Trigonal Y3Zn2Ag from first principles

This crystal was modelled from HoAg (Pm-3m) by replacing Ho by Y, then replacing 66.7% of the Ag by Zn in an ordered pattern.

VASP relaxed the cell in r2SCAN, with PBE PAW potentials (Zn, Y_sv, Ag), a 450 eV cutoff, Gaussian smearing of 0.1 eV. A copy was also relaxed with PBEsol (GPAW) and the machine-learned potential PET-OMAD-S.

Computing times, on virtual CPUs of a shared Intel Xeon server
Method | k-points | One run
r2SCAN (VASP) | 9×9×6 | not given
r2SCAN (GPAW) | 9×9×6 | 2 min on 8 CPUs
PBEsol (GPAW) | 9×9×6 | 2.9 min on 2 CPUs
SCAN (VASP) | 9×9×6 | not given
PET-OMAD-S | n/a | under 1 s on 1 CPU
One run is the wall time to compute the 6-atom cell from scratch, at fixed geometry with those k-points, plus any analysis of its bands, orbitals and charges, which differs between methods.

The density of states is a broadened average over interpolated bands, and can be 20% or more from the value at the Fermi level itself.

Trigonal, P-3m1 (No. 164), with a = 5.070 Å, c = 6.219 Å
Zn 2d (1/3, 2/3, 0.163)
Ag 1b (0, 0, 1/2)
Y 2d (2/3, 1/3, 0.329), 1a (0, 0, 0)

At 0 K, PET-OMAD-S finds no imaginary vibration in a supercell of 48 atoms. Its r2SCAN energy of mixing from YAg and YZn in the Pm-3m structure is +5 meV/atom.

Method | Formation energy (eV/atom) | Volume per atom (Å³) | Bulk modulus (GPa) | Density of states within 0.4 eV of E_F (states/eV per atom)
r2SCAN | −0.384 | 23.08 | n/a | 0.77
PBEsol | −0.350 | 22.18 | n/a | 0.93
PET-OMAD-S | −0.351 | 22.26 | 64 | n/a

It has no band gap in r2SCAN.